Relaxed structures: MnFe2PdNi2

The outermost plane of Mn on both faces of a (110) film of MnFe2PdNi2 was replaced by Co, Re or Pt. The film has 24 atoms in its cell. They relaxed, at the in-plane lattice that an earlier step gave it.

A (110) film of MnFe2PdNi2, about 7 Å thick, spin-polarized, relaxed in PBEsol:
24
Lattice="10.5248 0 0 0 3.6865 0 0 0 18.5297" pbc="T T F"
Mn 7.269 1.843 6.196
Pd 5.221 0 6.312
Ni 8.943 0 6.627
Fe 3.252 1.843 6.642
Fe 0.012 1.843 6.733
Ni 1.638 0 6.779
Mn 7.126 0 8.215
Pd 5.331 1.843 8.25
Fe 3.453 0 8.35
Ni 1.727 1.843 8.439
Ni 8.717 1.843 8.352
Fe 10.461 0 8.454
Ni 1.727 0 10.091
Fe 10.461 1.843 10.076
Ni 8.717 0 10.178
Fe 3.453 1.843 10.18
Pd 5.331 0 10.28
Mn 7.126 1.843 10.314
Fe 0.012 0 11.797
Ni 1.638 1.843 11.751
Fe 3.252 0 11.888
Ni 8.943 1.843 11.903
Pd 5.221 1.843 12.217
Mn 7.269 0 12.334

A (110) film of MnFe2PdNi2, about 7 Å thick, spin-polarized, relaxed in r2SCAN:
24
Lattice="10.5248 0 0 0 3.6865 0 0 0 18.5297" pbc="T T F"
Mn 7.273 1.843 6.082
Pd 5.185 0 6.233
Ni 9.013 0 6.531
Fe 3.18 1.843 6.517
Fe 0.056 1.843 6.563
Ni 1.599 0 6.707
Mn 7.147 0 8.18
Pd 5.315 1.843 8.215
Fe 3.445 0 8.321
Ni 8.763 1.843 8.301
Fe 10.462 0 8.436
Ni 1.712 1.843 8.408
Ni 1.712 0 10.122
Fe 10.462 1.843 10.094
Ni 8.763 0 10.229
Fe 3.445 1.843 10.209
Pd 5.315 0 10.315
Mn 7.147 1.843 10.349
Ni 1.599 1.843 11.822
Fe 0.056 0 11.967
Fe 3.18 0 12.012
Ni 9.013 1.843 11.999
Pd 5.185 1.843 12.297
Mn 7.273 0 12.448

A (110) film of MnFe2PdNi2, about 7 Å thick, with Co for the outermost Mn, spin-polarized, relaxed in PBEsol:
24
Lattice="10.5248 0 0 0 3.6865 0 0 0 19.1371" pbc="T T F"
Pd 5.24 0 6.653
Fe 3.243 1.843 6.897
Co 7.25 1.843 6.888
Ni 8.888 0 6.986
Fe 0.036 1.843 6.996
Ni 1.663 0 7.053
Fe 3.437 0 8.638
Mn 7.103 0 8.552
Pd 5.261 1.843 8.562
Fe 10.5 0 8.724
Ni 1.73 1.843 8.724
Ni 8.799 1.843 8.679
Ni 1.73 0 10.413
Fe 10.5 1.843 10.414
Ni 8.799 0 10.458
Fe 3.437 1.843 10.499
Pd 5.261 0 10.575
Mn 7.103 1.843 10.585
Fe 0.036 0 12.141
Ni 1.663 1.843 12.084
Fe 3.243 0 12.24
Co 7.25 0 12.249
Ni 8.888 1.843 12.151
Pd 5.24 1.843 12.484

A (110) film of MnFe2PdNi2, about 7 Å thick, with Co for the outermost Mn, spin-polarized, relaxed in r2SCAN:
24
Lattice="10.5248 0 0 0 3.6865 0 0 0 19.1371" pbc="T T F"
Pd 5.219 0 6.563
Fe 3.178 1.843 6.746
Co 7.263 1.843 6.702
Fe 0.06 1.843 6.84
Ni 8.946 0 6.885
Ni 1.63 0 6.994
Mn 7.124 0 8.515
Pd 5.258 1.843 8.52
Fe 3.436 0 8.619
Ni 8.812 1.843 8.621
Fe 10.495 0 8.72
Ni 1.729 1.843 8.691
Ni 1.729 0 10.447
Fe 10.495 1.843 10.418
Ni 8.812 0 10.516
Fe 3.436 1.843 10.518
Pd 5.258 0 10.617
Mn 7.124 1.843 10.622
Ni 1.63 1.843 12.143
Fe 0.06 0 12.297
Ni 8.946 1.843 12.252
Fe 3.178 0 12.391
Co 7.263 0 12.435
Pd 5.219 1.843 12.574

A (110) film of MnFe2PdNi2, about 7 Å thick, with Re for the outermost Mn, spin-polarized, relaxed in PBEsol:
24
Lattice="10.5248 0 0 0 3.6865 0 0 0 19.1371" pbc="T T F"
Pd 5.227 0 6.671
Fe 3.224 1.843 6.842
Ni 1.649 0 7.002
Ni 8.947 0 7.039
Fe 0.061 1.843 6.966
Re 7.222 1.843 6.974
Mn 7.092 0 8.442
Fe 3.387 0 8.614
Pd 5.207 1.843 8.606
Fe 0.042 0 8.73
Ni 1.743 1.843 8.697
Ni 8.824 1.843 8.74
Ni 1.743 0 10.44
Ni 8.824 0 10.397
Fe 0.042 1.843 10.407
Pd 5.207 0 10.531
Fe 3.387 1.843 10.523
Mn 7.092 1.843 10.695
Ni 1.649 1.843 12.135
Ni 8.947 1.843 12.098
Fe 0.061 0 12.171
Re 7.222 0 12.164
Fe 3.224 0 12.295
Pd 5.227 1.843 12.466

A (110) film of MnFe2PdNi2, about 7 Å thick, with Re for the outermost Mn, spin-polarized, relaxed in r2SCAN (doubtful):
24
Lattice="10.5248 0 0 0 3.6865 0 0 0 19.1371" pbc="T T F"
Pd 5.255 0 6.572
Fe 0.083 1.843 6.678
Fe 3.168 1.843 6.734
Re 7.29 1.843 6.785
Ni 1.619 0 6.928
Ni 8.924 0 6.923
Mn 7.111 0 8.506
Pd 5.212 1.843 8.546
Fe 3.375 0 8.59
Fe 0.021 0 8.656
Ni 1.679 1.843 8.657
Ni 8.888 1.843 8.674
Ni 1.679 0 10.48
Ni 8.888 0 10.463
Fe 0.021 1.843 10.481
Fe 3.375 1.843 10.547
Pd 5.212 0 10.591
Mn 7.111 1.843 10.631
Ni 1.619 1.843 12.209
Ni 8.924 1.843 12.214
Fe 3.168 0 12.403
Re 7.29 0 12.352
Fe 0.083 0 12.459
Pd 5.255 1.843 12.565

A (110) film of MnFe2PdNi2, about 7 Å thick, with Pt for the outermost Mn, spin-polarized, relaxed in PBEsol:
24
Lattice="10.5248 0 0 0 3.6865 0 0 0 19.1371" pbc="T T F"
Pd 5.108 0 6.624
Pt 7.249 1.843 6.7
Ni 9.011 0 6.949
Fe 3.217 1.843 6.853
Ni 1.657 0 7.032
Fe 0.064 1.843 6.956
Mn 7.112 0 8.493
Fe 3.418 0 8.646
Pd 5.234 1.843 8.571
Fe 10.518 0 8.735
Ni 1.731 1.843 8.712
Ni 8.829 1.843 8.688
Ni 1.731 0 10.425
Ni 8.829 0 10.449
Fe 10.518 1.843 10.402
Fe 3.418 1.843 10.491
Pd 5.234 0 10.566
Mn 7.112 1.843 10.644
Ni 1.657 1.843 12.106
Fe 0.064 0 12.181
Ni 9.011 1.843 12.188
Fe 3.217 0 12.284
Pt 7.249 0 12.437
Pd 5.108 1.843 12.514

A (110) film of MnFe2PdNi2, about 7 Å thick, with Pt for the outermost Mn, spin-polarized, relaxed in r2SCAN:
24
Lattice="10.5248 0 0 0 3.6865 0 0 0 19.1371" pbc="T T F"
Pd 5.061 0 6.548
Pt 7.281 1.843 6.629
Fe 3.152 1.843 6.671
Fe 0.106 1.843 6.782
Ni 9.045 0 6.871
Ni 1.641 0 6.973
Mn 7.114 0 8.473
Pd 5.213 1.843 8.532
Fe 3.41 0 8.627
Ni 8.863 1.843 8.639
Fe 0.004 0 8.721
Ni 1.735 1.843 8.67
Fe 0.004 1.843 10.416
Ni 1.735 0 10.467
Ni 8.863 0 10.498
Fe 3.41 1.843 10.51
Pd 5.213 0 10.605
Mn 7.114 1.843 10.665
Ni 1.641 1.843 12.164
Ni 9.045 1.843 12.266
Fe 0.106 0 12.355
Fe 3.152 0 12.466
Pt 7.281 0 12.508
Pd 5.061 1.843 12.589
